Relaxed structures from a DFT study of Rh on Hf's site in HfO2 (P21/c)

They can include metastable forms and reference structures, such as a clean host or a free molecule. Learned potentials proposed many of the starting structures, and made any amorphous part.

A periodic cell (Hf23O48Rh, charge -1), relaxed in r2SCAN:
72
Lattice="5.9776 -5.1817 -5.2301 5.9776 5.1817 -5.2301 3.3847 0 10.4407" pbc="T T T"
O 8.469 0.86 -7.023
Hf 10.198 -0.225 -6.766
Hf 7.283 -2.863 -6.308
Hf 7.303 2.407 -6.32
O 9.008 -1.748 -6.025
O 10.853 1.245 -5.371
O 11.318 -1.276 -5.124
O 6.223 -1.217 -5.12
O 6.214 4.009 -5.132
O 7.987 -3.514 -4.415
O 8.039 1.742 -4.426
Hf 9.694 -2.421 -4.154
Hf 9.78 2.796 -4.166
Hf 6.869 0.231 -3.718
Hf 11.98 0.197 -3.729
O 8.582 -0.867 -3.434
O 5.288 -3.881 -2.751
O 10.405 1.325 -2.759
O 5.307 1.346 -2.745
O 5.804 -1.342 -2.515
O 10.891 -1.342 -2.511
O 5.828 3.822 -2.488
O 12.706 0.866 -1.854
O 7.671 -4.281 -1.786
O 2.512 0.855 -1.835
O 7.617 0.863 -1.818
Hf 4.221 -0.228 -1.554
Hf 9.338 -0.221 -1.545
Hf 14.468 -0.173 -1.545
Hf 6.435 -2.809 -1.125
Hf 6.443 2.36 -1.085
O 3.07 -1.744 -0.832
O 8.163 -1.722 -0.824
O 8.161 3.465 -0.819
O 4.876 1.236 -0.131
O 9.984 1.255 -0.139
O 5.379 -1.269 0.091
O 10.475 -1.254 0.105
O 7.185 -3.473 0.775
O 7.199 1.71 0.788
O 12.293 1.711 0.786
Hf 8.907 -2.383 1.061
Hf 8.907 2.817 1.073
Hf 6.015 0.21 1.503
Hf 11.122 0.215 1.52
O 2.707 -0.884 1.799
O 7.731 -0.881 1.791
O 12.829 -0.89 1.814
Rh 0.977 0.103 1.764
O 7.719 4.301 1.788
O 9.588 -3.876 2.405
O 4.456 1.32 2.472
O 9.558 1.336 2.472
O 10.026 -1.352 2.716
O 4.965 -1.347 2.714
O 10.047 3.846 2.697
O 6.773 0.894 3.379
Hf 3.395 -0.235 3.682
Hf 8.474 -0.221 3.687
Hf 5.591 -2.817 4.126
Hf 5.601 2.382 4.115
O 7.248 -1.663 4.416
O 7.297 3.496 4.404
O 8.96 -3.748 4.881
O 4.039 1.259 5.064
O 9.123 1.29 5.079
O 4.495 -1.259 5.323
O 6.355 1.728 5.993
Hf 8.085 -2.425 6.27
Hf 8.081 2.866 6.272
Hf 5.192 0.218 6.707
O 6.885 -0.886 7.006

A periodic cell (Hf23O48Rh, charge +1, atomic moments summing to 1.9 μB), relaxed in r2SCAN:
72
Lattice="5.9776 -5.1817 -5.2301 5.9776 5.1817 -5.2301 3.3847 0 10.4407" pbc="T T T"
O 8.485 0.884 -7.031
Hf 10.168 -0.234 -6.75
Hf 7.255 -2.813 -6.338
Hf 7.306 2.396 -6.311
O 8.994 -1.757 -5.991
O 10.829 1.266 -5.368
O 11.313 -1.268 -5.123
O 6.217 -1.234 -5.115
O 6.242 4.022 -5.079
O 7.945 -3.565 -4.385
O 8.046 1.718 -4.422
Hf 9.769 2.764 -4.171
Hf 9.769 -2.386 -4.126
Hf 6.862 0.222 -3.701
Hf 11.998 0.204 -3.72
O 8.563 -0.909 -3.421
O 5.342 -3.891 -2.765
O 10.411 1.312 -2.756
O 5.31 1.378 -2.718
O 10.9 -1.353 -2.521
O 5.773 -1.337 -2.505
O 5.863 3.896 -2.51
O 7.622 -4.316 -1.839
O 2.493 0.878 -1.793
O 7.618 0.861 -1.811
O 12.72 0.872 -1.844
Hf 4.206 -0.202 -1.531
Hf 9.337 -0.221 -1.541
Hf 14.457 -0.189 -1.541
Hf 6.415 -2.77 -1.096
Hf 6.463 2.37 -1.082
O 3.052 -1.716 -0.794
O 8.159 -1.742 -0.833
O 8.168 3.479 -0.824
O 4.864 1.25 -0.108
O 9.981 1.257 -0.134
O 5.368 -1.268 0.106
O 10.467 -1.253 0.1
O 7.19 -3.487 0.751
O 7.189 1.721 0.791
O 12.292 1.715 0.789
Hf 8.896 -2.374 1.064
Hf 8.91 2.811 1.084
Hf 6.012 0.217 1.511
Hf 11.116 0.218 1.516
Rh 0.971 0.169 1.7
O 2.573 -0.875 1.812
O 7.715 -0.882 1.796
O 12.826 -0.891 1.835
O 7.725 4.304 1.795
O 9.558 -3.845 2.453
O 4.425 1.316 2.491
O 9.557 1.336 2.484
O 4.88 -1.349 2.706
O 10.025 -1.334 2.716
O 10.039 3.851 2.725
O 6.746 0.877 3.397
Hf 3.42 -0.221 3.726
Hf 8.464 -0.204 3.689
Hf 5.58 -2.824 4.132
Hf 5.6 2.384 4.139
O 7.268 -1.696 4.411
O 7.319 3.478 4.416
O 9.017 -3.822 4.993
O 4.02 1.257 5.092
O 9.121 1.29 5.097
O 4.502 -1.252 5.338
O 6.335 1.736 6.021
Hf 8.042 -2.386 6.278
Hf 8.06 2.85 6.297
Hf 5.168 0.225 6.742
O 6.866 -0.864 7.026

A periodic cell (Hf23O48Rh, charge +3, atomic moments summing to 1.9 μB), relaxed in r2SCAN:
72
Lattice="5.9776 -5.1817 -5.2301 5.9776 5.1817 -5.2301 3.3847 0 10.4407" pbc="T T T"
O 8.536 0.818 -7.067
Hf 10.232 -0.27 -6.776
Hf 7.311 -2.78 -6.357
Hf 7.403 2.254 -6.403
O 9.015 -1.774 -6.014
O 10.815 1.259 -5.387
O 11.326 -1.275 -5.175
O 6.2 -1.269 -5.114
O 6.148 5.057 -5.045
O 8.006 1.772 -4.433
O 7.896 -3.464 -4.284
Hf 9.75 2.782 -4.159
Hf 9.794 -2.387 -4.123
Hf 11.932 0.226 -3.789
Hf 6.871 0.208 -3.696
O 8.59 -0.879 -3.458
Rh 7.015 -4.89 -3.35
O 5.393 -3.852 -2.758
O 10.375 1.314 -2.778
O 5.286 1.357 -2.705
O 10.922 -1.365 -2.55
O 5.922 3.888 -2.579
O 5.755 -1.311 -2.489
O 12.65 0.829 -1.885
O 7.608 0.831 -1.823
O 2.476 0.877 -1.78
Hf 14.329 -0.23 -1.748
O 7.645 -4.367 -1.632
Hf 9.343 -0.224 -1.565
Hf 4.199 -0.193 -1.5
Hf 6.415 -2.721 -1.056
Hf 6.482 2.348 -1.089
O 8.215 3.393 -0.855
O 3.019 -1.717 -0.8
O 8.174 -1.748 -0.839
O 4.851 1.249 -0.087
O 9.994 1.229 -0.148
O 5.346 -1.266 0.117
O 10.499 -1.285 0.069
O 7.153 -3.436 0.803
O 7.183 1.698 0.789
O 12.301 1.694 0.794
Hf 8.894 -2.384 1.059
Hf 8.913 2.734 1.06
Hf 6.009 0.199 1.527
Hf 11.136 0.163 1.466
O 7.699 4.294 1.684
O 7.734 -0.877 1.8
O 12.856 -0.928 1.826
O 2.624 -0.802 1.826
O 9.529 -3.866 2.459
O 4.417 1.312 2.515
O 9.593 1.263 2.453
O 4.915 -1.36 2.722
O 10.056 -1.365 2.701
O 10.001 3.791 2.777
O 6.748 0.851 3.424
Hf 8.466 -0.225 3.671
Hf 3.455 -0.264 3.775
Hf 5.576 -2.834 4.123
Hf 5.58 2.367 4.116
O 7.325 -1.783 4.405
O 7.42 3.416 4.43
O 8.959 -3.949 4.962
O 4.044 1.236 5.113
O 9.152 1.332 5.083
O 4.513 -1.289 5.367
O 6.296 1.708 6.051
Hf 7.987 -2.336 6.331
Hf 7.94 2.72 6.317
Hf 5.113 0.186 6.776
O 6.834 -0.868 7.045

A periodic cell (Hf23O48Rh, charge +3, atomic moments summing to 3.6 μB), relaxed in r2SCAN:
72
Lattice="5.9776 -5.1817 -5.2301 5.9776 5.1817 -5.2301 3.3847 0 10.4407" pbc="T T T"
O 8.502 0.901 -7.035
Hf 10.159 -0.246 -6.737
Hf 7.32 2.387 -6.326
O 8.976 -1.751 -5.975
O 10.832 1.271 -5.385
O 11.308 -1.273 -5.131
O 6.212 -1.214 -5.127
O 6.247 4.1 -5.026
O 7.926 -3.632 -4.399
O 8.056 1.73 -4.415
Hf 9.809 2.733 -4.18
Hf 9.79 -2.389 -4.127
Hf 6.859 0.218 -3.7
Hf 12.001 0.194 -3.73
O 8.546 -0.941 -3.42
O 5.382 -3.916 -2.8
O 10.412 1.292 -2.765
O 5.313 1.373 -2.71
O 10.906 -1.363 -2.53
O 5.764 -1.341 -2.513
O 5.868 3.893 -2.503
O 12.718 0.887 -1.857
O 7.628 -4.334 -1.835
O 2.497 0.898 -1.788
O 7.628 0.858 -1.813
Hf 4.213 -0.194 -1.529
Hf 9.349 -0.218 -1.543
Hf 14.453 -0.157 -1.549
Hf 6.42 -2.755 -1.1
Hf 6.47 2.354 -1.07
O 3.037 -1.687 -0.77
O 8.161 -1.745 -0.837
O 8.159 3.483 -0.821
O 4.862 1.248 -0.098
O 9.984 1.259 -0.134
O 5.376 -1.274 0.1
O 10.473 -1.254 0.093
O 7.2 -3.5 0.739
O 7.196 1.706 0.796
O 12.306 1.706 0.782
Hf 8.9 -2.374 1.061
Hf 8.915 2.802 1.094
Hf 6.002 0.207 1.511
Hf 11.112 0.215 1.505
Rh 0.963 0.128 1.715
O 2.533 -0.889 1.816
O 7.701 -0.895 1.805
O 7.723 4.297 1.799
O 12.826 -0.906 1.851
O 9.559 -3.845 2.44
O 4.393 1.294 2.489
O 9.566 1.332 2.482
O 4.859 -1.352 2.7
O 10.022 -1.321 2.702
O 10.035 3.859 2.751
O 6.746 0.895 3.393
Hf 8.473 -0.181 3.685
Hf 3.442 -0.224 3.765
Hf 5.568 -2.824 4.129
Hf 10.613 -2.79 4.075
Hf 5.6 2.401 4.141
O 7.242 -1.658 4.418
O 7.336 3.492 4.432
O 8.99 -3.762 4.945
O 4.04 1.26 5.095
O 9.132 1.324 5.098
O 4.498 -1.258 5.349
O 6.344 1.731 6.028
Hf 8.049 -2.38 6.264
Hf 8.055 2.827 6.305
Hf 5.156 0.218 6.749
O 6.85 -0.872 7.034

A periodic cell (Hf23O48Rh, charge -3), relaxed in r2SCAN:
72
Lattice="5.9776 -5.1817 -5.2301 5.9776 5.1817 -5.2301 3.3847 0 10.4407" pbc="T T T"
O 8.416 0.782 -7.001
Hf 10.266 -0.196 -6.792
Hf 7.313 2.356 -6.326
Hf 7.375 -2.871 -6.236
O 9.055 -1.698 -6.033
O 10.857 1.232 -5.267
O 6.125 3.723 -5.202
O 6.229 -1.274 -5.11
O 11.397 -1.241 -5.092
O 8.038 1.759 -4.41
O 8.057 -3.239 -4.316
Hf 9.787 -2.324 -4.153
Hf 9.78 2.824 -4.152
Hf 4.696 -2.443 -4.089
Hf 6.88 0.203 -3.732
Hf 11.995 0.234 -3.678
O 8.656 -0.776 -3.438
O 5.326 1.262 -2.772
O 10.416 1.356 -2.7
O 5.068 -3.711 -2.55
O 5.856 -1.317 -2.517
O 10.911 -1.315 -2.482
O 5.635 3.697 -2.43
O 2.637 0.953 -1.922
O 7.611 0.858 -1.804
O 12.727 0.857 -1.792
O 7.6 -4.308 -1.606
Hf 4.24 -0.236 -1.562
Hf 9.324 -0.215 -1.521
Hf 14.497 -0.233 -1.517
Hf 6.418 -2.85 -1.111
Hf 6.424 2.367 -1.11
O 3.106 -1.799 -0.881
O 8.179 3.413 -0.864
O 8.168 -1.72 -0.812
O 9.969 1.247 -0.117
O 4.877 1.258 -0.135
O 10.471 -1.259 0.12
O 5.373 -1.245 0.096
Rh 1.148 0.199 0.661
O 7.183 1.733 0.816
O 12.251 1.74 0.822
O 7.155 -3.401 0.882
Hf 8.909 -2.396 1.082
Hf 8.911 2.815 1.056
Hf 6.005 0.212 1.517
Hf 11.116 0.206 1.534
O 2.716 -0.776 1.662
O 7.742 -0.854 1.78
O 12.814 -0.864 1.768
O 7.757 4.324 1.793
O 9.591 -3.898 2.465
O 9.532 1.34 2.477
O 4.465 1.36 2.48
O 10.018 -1.381 2.722
O 4.951 -1.339 2.701
O 10.091 3.833 2.683
O 6.758 0.853 3.406
Hf 3.24 -0.176 3.594
Hf 8.479 -0.26 3.7
Hf 5.575 -2.798 4.14
Hf 5.582 2.362 4.125
O 7.282 -1.726 4.405
O 7.241 3.48 4.402
O 8.965 -3.869 5.048
O 9.126 1.19 5.082
O 4.013 1.255 5.089
O 4.489 -1.258 5.313
O 6.334 1.699 5.978
Hf 8.036 2.815 6.332
Hf 5.165 0.205 6.712
O 6.886 -0.889 6.998

A periodic cell (Hf23O48Rh, charge -2, atomic moments summing to 1 μB), relaxed in r2SCAN:
72
Lattice="5.9776 -5.1817 -5.2301 5.9776 5.1817 -5.2301 3.3847 0 10.4407" pbc="T T T"
O 8.455 0.866 -7.037
Hf 10.213 -0.22 -6.787
Hf 7.32 -2.85 -6.289
Hf 7.292 2.41 -6.316
O 9.022 -1.695 -6.057
O 10.861 1.244 -5.361
O 6.19 3.937 -5.162
O 11.347 -1.256 -5.104
O 6.223 -1.22 -5.125
O 8.044 -3.372 -4.464
O 8.042 1.741 -4.428
Hf 9.716 -2.387 -4.176
Hf 9.788 2.799 -4.171
Hf 6.877 0.22 -3.728
Hf 11.984 0.207 -3.718
O 8.611 -0.835 -3.431
O 5.305 1.259 -2.773
O 5.26 -3.87 -2.727
O 10.409 1.336 -2.749
O 5.823 -1.363 -2.527
O 10.904 -1.325 -2.492
O 5.645 3.678 -2.427
O 2.526 0.854 -1.842
O 7.616 0.861 -1.816
O 12.71 0.862 -1.835
O 7.696 -4.256 -1.719
Hf 4.23 -0.241 -1.569
Hf 9.338 -0.218 -1.539
Hf 14.476 -0.185 -1.531
Hf 6.441 -2.82 -1.123
Hf 6.425 2.342 -1.091
O 3.071 -1.75 -0.838
O 8.162 -1.709 -0.814
O 8.149 3.453 -0.829
O 4.875 1.237 -0.142
O 9.98 1.26 -0.137
O 5.383 -1.261 0.082
O 10.471 -1.252 0.108
O 7.175 -3.446 0.811
O 7.19 1.715 0.805
O 12.289 1.723 0.784
Hf 8.911 -2.382 1.068
Hf 8.899 2.82 1.066
Hf 6.009 0.208 1.509
Hf 11.118 0.224 1.52
O 2.737 -0.89 1.79
O 7.737 -0.869 1.788
O 12.813 -0.865 1.77
Rh 0.975 0.083 1.787
O 7.729 4.313 1.789
O 9.591 -3.88 2.406
O 4.462 1.333 2.467
O 9.539 1.348 2.472
O 4.995 -1.346 2.709
O 10.025 -1.345 2.714
O 10.056 3.849 2.686
O 6.768 0.886 3.389
Hf 3.366 -0.233 3.663
Hf 8.476 -0.224 3.687
Hf 5.595 -2.812 4.126
Hf 5.592 2.38 4.114
O 7.256 -1.67 4.411
O 7.277 3.492 4.399
O 8.975 -3.759 4.885
O 4.042 1.26 5.07
O 9.122 1.271 5.075
O 4.485 -1.257 5.311
O 6.349 1.719 5.996
Hf 8.1 -2.443 6.271
Hf 8.066 2.847 6.285
Hf 5.184 0.211 6.705
O 6.882 -0.905 7.001

A periodic cell (Hf23O48Rh, atomic moments summing to 1 μB), relaxed in r2SCAN:
72
Lattice="5.9776 -5.1817 -5.2301 5.9776 5.1817 -5.2301 3.3847 0 10.4407" pbc="T T T"
O 8.486 0.876 -7.033
Hf 10.192 -0.228 -6.761
Hf 7.289 -2.844 -6.315
Hf 7.311 2.398 -6.324
O 9.01 -1.751 -6.024
O 10.841 1.263 -5.371
O 11.321 -1.267 -5.135
O 6.223 -1.226 -5.12
O 6.235 4.012 -5.111
O 8 -3.524 -4.417
O 8.046 1.732 -4.431
Hf 9.77 2.79 -4.171
Hf 9.716 -2.414 -4.148
Hf 6.874 0.228 -3.714
Hf 11.989 0.199 -3.73
O 8.587 -0.868 -3.437
O 5.325 -3.896 -2.754
O 10.417 1.328 -2.762
O 5.313 1.365 -2.737
O 5.788 -1.342 -2.514
O 10.901 -1.345 -2.52
O 5.849 3.866 -2.521
O 7.649 -4.281 -1.861
O 12.725 0.872 -1.85
O 2.512 0.868 -1.831
O 7.621 0.867 -1.818
Hf 4.221 -0.21 -1.546
Hf 9.341 -0.217 -1.55
Hf 14.468 -0.188 -1.549
Hf 6.435 -2.789 -1.113
Hf 6.46 2.375 -1.09
O 3.062 -1.722 -0.815
O 8.166 -1.727 -0.831
O 8.169 3.482 -0.827
O 4.886 1.248 -0.128
O 9.992 1.257 -0.143
O 5.375 -1.265 0.097
O 10.476 -1.254 0.098
O 7.198 -3.488 0.75
O 7.203 1.718 0.782
O 12.299 1.716 0.784
Hf 8.908 -2.377 1.062
Hf 8.915 2.818 1.069
Hf 6.022 0.219 1.499
Hf 11.125 0.215 1.512
Rh 0.952 0.143 1.695
O 2.615 -0.861 1.793
O 7.726 -0.885 1.79
O 12.835 -0.887 1.815
O 7.727 4.304 1.787
O 9.572 -3.857 2.441
O 4.452 1.322 2.479
O 9.563 1.336 2.472
O 4.909 -1.34 2.703
O 10.035 -1.344 2.713
O 10.046 3.848 2.704
O 6.764 0.88 3.386
Hf 3.406 -0.215 3.693
Hf 8.48 -0.214 3.682
Hf 5.59 -2.818 4.123
Hf 5.603 2.384 4.119
O 7.278 -1.696 4.404
O 7.317 3.48 4.401
O 9.024 -3.826 4.987
O 4.025 1.259 5.074
O 9.127 1.29 5.082
O 4.507 -1.251 5.322
O 6.345 1.734 6
Hf 8.069 -2.399 6.274
Hf 8.071 2.853 6.28
Hf 5.183 0.224 6.72
O 6.879 -0.874 7.009

A periodic cell (Hf23O48Rh, charge +2, atomic moments summing to 2.8 μB), relaxed in r2SCAN:
72
Lattice="5.9776 -5.1817 -5.2301 5.9776 5.1817 -5.2301 3.3847 0 10.4407" pbc="T T T"
O 8.494 0.891 -7.03
Hf 10.155 -0.245 -6.74
Hf 7.32 2.383 -6.32
O 8.986 -1.759 -5.979
O 10.828 1.269 -5.381
O 11.312 -1.269 -5.13
O 6.216 -1.219 -5.121
O 6.244 4.087 -5.038
O 7.922 -3.607 -4.388
O 8.048 1.736 -4.409
Hf 9.799 2.738 -4.179
Hf 9.785 -2.378 -4.128
Hf 6.862 0.222 -3.699
Hf 12.008 0.197 -3.726
O 8.558 -0.923 -3.423
O 5.371 -3.897 -2.787
O 10.414 1.295 -2.763
O 5.311 1.381 -2.712
O 10.907 -1.364 -2.527
O 5.766 -1.335 -2.508
O 5.872 3.9 -2.507
O 12.718 0.876 -1.853
O 7.619 -4.342 -1.834
O 7.62 0.85 -1.808
O 2.488 0.888 -1.789
Hf 14.452 -0.172 -1.551
Hf 4.201 -0.197 -1.531
Hf 9.343 -0.222 -1.544
Hf 6.416 -2.753 -1.095
Hf 6.471 2.353 -1.072
O 8.167 -1.757 -0.844
O 3.043 -1.7 -0.771
O 8.165 3.476 -0.827
O 4.86 1.248 -0.101
O 9.984 1.257 -0.137
O 5.375 -1.273 0.103
O 10.471 -1.254 0.095
O 7.194 -3.496 0.738
O 7.189 1.717 0.792
O 12.298 1.712 0.785
Hf 8.894 -2.371 1.06
Hf 8.911 2.805 1.091
Hf 6.009 0.214 1.51
Hf 11.118 0.218 1.507
Rh 0.97 0.145 1.711
O 2.547 -0.875 1.814
O 7.708 -0.887 1.796
O 12.832 -0.895 1.847
O 7.73 4.301 1.794
O 9.554 -3.844 2.445
O 4.39 1.298 2.487
O 9.562 1.332 2.48
O 4.862 -1.353 2.703
O 10.023 -1.325 2.707
O 10.037 3.853 2.748
O 6.738 0.886 3.389
Hf 8.463 -0.193 3.684
Hf 3.441 -0.231 3.761
Hf 5.581 -2.827 4.132
Hf 10.626 -2.796 4.078
Hf 5.605 2.392 4.141
O 7.259 -1.679 4.413
O 7.34 3.479 4.425
O 9.003 -3.781 4.964
O 4.035 1.257 5.094
O 9.13 1.312 5.097
O 4.5 -1.257 5.349
O 6.334 1.74 6.025
Hf 8.037 -2.37 6.269
Hf 8.047 2.833 6.301
Hf 5.165 0.222 6.75
O 6.858 -0.861 7.034

A periodic cell (Hf23O48Rh, charge +1, atomic moments summing to 1.9 μB), relaxed in r2SCAN:
72
Lattice="5.9776 -5.1817 -5.2301 5.9776 5.1817 -5.2301 3.3847 0 10.4407" pbc="T T T"
O 8.472 0.875 -7.035
Hf 10.147 -0.254 -6.751
Hf 7.295 2.38 -6.318
O 8.968 -1.775 -5.981
O 10.815 1.242 -5.379
O 11.292 -1.292 -5.125
O 6.202 -1.233 -5.124
O 6.217 4.056 -5.058
O 7.909 -3.651 -4.381
O 8.032 1.701 -4.425
Hf 9.761 2.742 -4.172
Hf 9.757 -2.403 -4.135
Hf 6.846 0.209 -3.707
Hf 11.985 0.187 -3.728
O 8.54 -0.94 -3.425
O 5.335 -3.914 -2.781
O 10.388 1.289 -2.762
O 5.3 1.366 -2.726
O 5.758 -1.354 -2.512
O 10.886 -1.375 -2.533
O 5.863 3.886 -2.495
O 12.696 0.859 -1.858
O 7.61 -4.363 -1.801
O 7.606 0.84 -1.813
O 2.479 0.868 -1.801
Hf 4.189 -0.221 -1.541
Hf 9.325 -0.239 -1.549
Hf 14.444 -0.177 -1.538
Hf 6.39 -2.785 -1.104
Hf 6.454 2.347 -1.081
O 8.148 -1.771 -0.849
O 3.034 -1.724 -0.787
O 8.155 3.457 -0.816
O 4.851 1.231 -0.114
O 9.967 1.24 -0.136
O 5.357 -1.29 0.1
O 10.452 -1.265 0.092
O 7.169 -3.496 0.749
O 7.172 1.705 0.79
O 12.287 1.686 0.78
Hf 8.879 -2.392 1.052
Hf 8.892 2.797 1.09
Hf 5.997 0.197 1.504
Hf 11.1 0.204 1.509
Rh 0.99 0.131 1.744
O 2.589 -0.922 1.849
O 7.703 -0.895 1.787
O 12.809 -0.916 1.845
O 7.711 4.294 1.791
O 9.558 -3.864 2.42
O 4.396 1.29 2.48
O 9.544 1.318 2.478
O 4.891 -1.37 2.707
O 10.005 -1.352 2.708
O 10.021 3.837 2.735
O 6.733 0.877 3.38
Hf 3.43 -0.251 3.738
Hf 8.443 -0.216 3.686
Hf 5.57 -2.841 4.131
Hf 10.605 -2.827 4.079
Hf 5.592 2.375 4.135
O 7.226 -1.676 4.415
O 7.304 3.479 4.418
O 8.96 -3.766 4.909
O 4.02 1.243 5.082
O 9.107 1.293 5.088
O 4.487 -1.274 5.346
O 6.334 1.72 6.008
Hf 8.039 -2.411 6.262
Hf 8.054 2.845 6.286
Hf 5.166 0.211 6.732
O 6.85 -0.89 7.03

A periodic cell (Hf23O48Rh, atomic moments summing to 1 μB), relaxed in r2SCAN:
72
Lattice="5.9776 -5.1817 -5.2301 5.9776 5.1817 -5.2301 3.3847 0 10.4407" pbc="T T T"
O 8.46 0.86 -7.023
Hf 10.152 -0.258 -6.751
Hf 7.24 -2.87 -6.325
Hf 7.277 2.385 -6.312
O 8.97 -1.779 -5.995
O 10.817 1.235 -5.372
O 11.284 -1.299 -5.119
O 6.195 -1.244 -5.117
O 6.2 4.012 -5.109
O 7.927 -3.579 -4.384
O 8.019 1.702 -4.421
Hf 9.754 2.748 -4.168
Hf 9.693 -2.434 -4.129
Hf 6.838 0.203 -3.703
Hf 11.964 0.177 -3.724
O 8.545 -0.91 -3.421
O 5.318 -3.94 -2.764
O 10.379 1.291 -2.76
O 5.284 1.341 -2.725
O 5.762 -1.376 -2.506
O 10.864 -1.381 -2.518
O 5.83 3.838 -2.504
O 7.65 -4.297 -1.801
O 2.482 0.841 -1.811
O 7.59 0.837 -1.808
O 12.681 0.843 -1.848
Hf 4.191 -0.242 -1.539
Hf 9.312 -0.242 -1.54
Hf 14.44 -0.194 -1.54
Hf 6.414 -2.815 -1.109
Hf 6.429 2.341 -1.076
O 3.029 -1.743 -0.795
O 8.137 -1.744 -0.815
O 8.143 3.445 -0.816
O 4.844 1.22 -0.113
O 9.961 1.234 -0.132
O 5.345 -1.29 0.105
O 10.451 -1.272 0.107
O 7.163 -3.5 0.771
O 7.169 1.692 0.794
O 12.271 1.686 0.788
Hf 8.88 -2.398 1.068
Hf 8.885 2.792 1.083
Hf 5.99 0.189 1.509
Hf 11.097 0.194 1.524
O 2.581 -0.928 1.836
O 7.697 -0.907 1.803
O 12.804 -0.917 1.833
Rh 0.97 0.098 1.756
O 7.697 4.282 1.791
O 9.557 -3.886 2.423
O 4.411 1.284 2.482
O 9.535 1.312 2.483
O 4.886 -1.373 2.71
O 10 -1.368 2.72
O 10.017 3.825 2.711
O 6.734 0.865 3.389
Hf 3.39 -0.246 3.723
Hf 8.444 -0.234 3.692
Hf 5.562 -2.843 4.131
Hf 5.581 2.363 4.131
O 7.223 -1.691 4.422
O 7.283 3.469 4.412
O 8.945 -3.786 4.909
O 4.01 1.239 5.082
O 9.098 1.271 5.092
O 4.476 -1.276 5.336
O 6.327 1.709 6.008
Hf 8.047 -2.438 6.268
Hf 8.052 2.838 6.281
Hf 5.167 0.197 6.727
O 6.854 -0.907 7.024

A periodic cell (Hf23O48Rh, charge -2, atomic moments summing to 1 μB), relaxed in r2SCAN:
72
Lattice="5.9776 -5.1817 -5.2301 5.9776 5.1817 -5.2301 3.3847 0 10.4407" pbc="T T T"
O 8.465 0.849 -7.001
Hf 10.224 -0.206 -6.759
Hf 7.296 -2.846 -6.264
Hf 7.286 2.424 -6.306
O 9.029 -1.726 -6.029
O 10.845 1.262 -5.321
O 6.161 3.871 -5.254
O 6.23 -1.225 -5.098
O 11.341 -1.241 -5.104
O 8.007 -3.392 -4.375
O 8.024 1.771 -4.395
Hf 9.715 -2.375 -4.142
Hf 9.764 2.834 -4.137
Hf 6.867 0.237 -3.698
Hf 11.979 0.238 -3.694
O 8.604 -0.816 -3.418
O 5.264 -3.832 -2.685
O 5.301 1.335 -2.73
O 10.389 1.354 -2.719
O 5.816 -1.33 -2.497
O 10.89 -1.316 -2.488
O 5.778 3.796 -2.47
O 2.509 0.858 -1.801
O 7.599 0.862 -1.785
O 12.686 0.851 -1.793
Hf 4.225 -0.217 -1.538
Hf 9.335 -0.197 -1.515
Hf 14.472 -0.186 -1.529
O 7.665 -4.288 -1.415
Hf 6.432 -2.787 -1.058
Hf 6.429 2.376 -1.077
O 3.074 -1.743 -0.827
O 8.166 -1.694 -0.788
O 8.182 3.415 -0.832
O 4.867 1.261 -0.11
O 9.982 1.274 -0.107
O 5.368 -1.232 0.108
O 10.473 -1.228 0.133
O 12.283 1.749 0.819
O 7.174 1.752 0.83
O 7.116 -3.338 0.938
Hf 8.901 -2.361 1.103
Hf 8.905 2.829 1.075
Hf 6.001 0.23 1.538
Hf 11.132 0.234 1.547
O 12.84 -0.855 1.805
O 2.72 -0.829 1.803
O 7.754 -0.808 1.798
Rh 0.98 0.208 1.841
O 7.734 4.347 1.78
O 9.585 -3.861 2.444
O 4.434 1.35 2.507
O 9.55 1.36 2.498
O 4.989 -1.332 2.722
O 10.024 -1.342 2.743
O 10.068 3.859 2.663
O 6.754 0.898 3.419
Hf 3.339 -0.201 3.705
Hf 8.47 -0.209 3.708
Hf 5.587 -2.794 4.138
Hf 5.579 2.397 4.15
O 7.265 -1.672 4.419
O 7.24 3.517 4.415
O 8.97 -3.775 4.924
O 4.05 1.285 5.122
O 9.116 1.252 5.103
O 4.489 -1.23 5.316
O 6.359 1.742 6.025
Hf 8.094 -2.42 6.296
Hf 8.084 2.872 6.278
Hf 5.182 0.232 6.725
O 6.895 -0.866 7.013
